Zr2Fe8SiGe3 (Amm2)

This crystal was derived from ZrFe4Si2 (P42/mnm) by replacing 75% of the Si by Ge in an ordered pattern.

The geometry is from PBEsol (our DFT code, 420 eV cutoff) under symmetry constraints. Values from the hybrid HSE06 (our DFT code) and the machine-learned potential MACE-MPA-0 follow a separate relaxation.

Computing times, on virtual CPUs of a shared AMD EPYC server
Method | k-points | One run
PBEsol (our DFT code) | 5×5×8 | 3 min on 1 CPU
r2SCAN (our DFT code) | 5×5×8 | 98 s on 2 CPUs
rMS-RPBEl (VASP) | 5×5×8 | not given
HSE06 (our DFT code) | 5×5×8 | 2.5 min on 16 CPUs
HISS (our DFT code) | 5×5×8 | 3.1 min on 16 CPUs
MACE-MPA-0 | n/a | under 1 s on 1 CPU
PBEsol+DMFT (w2dynamics) | 10×6×6 | not given
One run is the wall time to compute the 14-atom cell from scratch, at fixed geometry with those k-points, plus any analysis of its bands, orbitals and charges, which differs between methods. DMFT's k-points and times are for primitive cells, which can have fewer atoms, and one run covers its bands and all the iterations of its loop.

HSE06 tends to make a metal's bands too wide and its moments too large, so a GGA is often nearer to measurement. The density of states is a broadened average over interpolated bands, and can be 20% or more from the value at the Fermi level itself. Bulk Zr2Fe8SiGe3 was computed with parallel spins. At its relaxed geometry under PBEsol, the lower of two antiparallel starts ends within 15 meV per magnetic atom, so the true order is left open.

The crystal is orthorhombic (Amm2). Its primitive cell in extended XYZ format, in Å:
14
Lattice="6.9179 -0.0253 0 -0.0253 6.9179 0 0 0 3.7336" pbc="T T T"
Ge 1.963 1.962 0
Ge 4.93 4.93 0
Ge 1.469 5.424 1.867
Si 5.406 1.486 1.867
Fe 0.936 4.059 0
Fe 5.903 2.787 0
Fe 6.283 4.374 1.867
Fe 0.571 2.437 1.867
Fe 4.456 6.321 1.867
Fe 2.519 0.61 1.867
Fe 2.833 5.956 0
Fe 4.106 0.99 0
Zr 6.899 -0.007 0
Zr 3.445 3.448 1.867

At 0 K, PBEsol finds no imaginary vibration at the zone centre, though r2SCAN in our DFT code finds it unstable against strain.

Property | PBEsol | HSE06 | MACE-MPA-0
Formation energy (eV/atom) | −0.430 | n/a | −0.338
Spin moment per atom (μB) | 0.50 | 1.60 | n/a
Volume per atom (Å³) | 12.76 | n/a | 13.41
Bulk modulus (GPa) | 204 | n/a | 161
Density of states within 0.4 eV of E_F (states/eV per atom) | 0.93 | 0.38 | n/a

It has no band gap in PBEsol, and the states at the Fermi level are mainly Fe d. It has none in HSE06 either. Dynamical mean-field theory (PBEsol+DMFT in w2dynamics; U = 6.6 eV and J = 0.82 eV on Fe d) describes the paramagnet at 600 K. Such results depend on U and J. The paramagnet is a Fermi liquid. It has a mass enhancement of 2.0 and unscreened d moments of up to 0.7 μB.